Relaxed structures: MnPtNi4

In MnPtNi4, every Ni atom was replaced by Fe or Co. Each began in the structure of MnPtNi4, and the atoms and the lattice relaxed within its symmetry.

MnPtNi4 (Cmmm), spin-polarized, relaxed in PBEsol:
{"group": "Cmmm", "cell": {"a": 3.604, "b": 10.654, "c": 3.614}, "sites": [["Mn", "2a", 0, 0, 0], ["Ni", "4i", 0, 0.3291, 0], ["Ni", "4j", 0, 0.173, 0.5], ["Pt", "2c", 0, 0.5, 0.5]]}

MnPtNi4 (Cmmm), spin-polarized, relaxed in HSE06:
{"group": "Cmmm", "cell": {"a": 3.648, "b": 11.002, "c": 3.78}, "sites": [["Mn", "2a", 0, 0, 0], ["Ni", "4i", 0, 0.3275, 0], ["Ni", "4j", 0, 0.172, 0.5], ["Pt", "2c", 0, 0.5, 0.5]]}

MnPtFe4 (Cmmm), spin-polarized, relaxed in PBEsol:
{"group": "Cmmm", "cell": {"a": 2.901, "b": 12.253, "c": 4.096}, "sites": [["Fe", "4i", 0, 0.3291, 0], ["Fe", "4j", 0, 0.1732, 0.5], ["Mn", "2a", 0, 0, 0], ["Pt", "2c", 0, 0.5, 0.5]]}

MnPtFe4 (Cmmm), spin-polarized, relaxed in HSE06:
{"group": "Cmmm", "cell": {"a": 3.01, "b": 12.772, "c": 4.252}, "sites": [["Fe", "4i", 0, 0.3227, 0], ["Fe", "4j", 0, 0.171, 0.5], ["Mn", "2a", 0, 0, 0], ["Pt", "2c", 0, 0.5, 0.5]]}

MnPtFe4 (Cmmm), spin-polarized, relaxed in HISS:
{"group": "Cmmm", "cell": {"a": 2.883, "b": 13.145, "c": 4.422}, "sites": [["Fe", "4i", 0, 0.3235, 0], ["Fe", "4j", 0, 0.1676, 0.5], ["Mn", "2a", 0, 0, 0], ["Pt", "2c", 0, 0.5, 0.5]]}

MnPtCo4 (Cmmm), spin-polarized, relaxed in PBEsol:
{"group": "Cmmm", "cell": {"a": 3.599, "b": 10.768, "c": 3.592}, "sites": [["Co", "4i", 0, 0.3227, 0], ["Co", "4j", 0, 0.1761, 0.5], ["Mn", "2a", 0, 0, 0], ["Pt", "2c", 0, 0.5, 0.5]]}

MnPtCo4 (Cmmm), spin-polarized, relaxed in HSE06:
{"group": "Cmmm", "cell": {"a": 3.782, "b": 10.787, "c": 3.859}, "sites": [["Co", "4i", 0, 0.327, 0], ["Co", "4j", 0, 0.1762, 0.5], ["Mn", "2a", 0, 0, 0], ["Pt", "2c", 0, 0.5, 0.5]]}
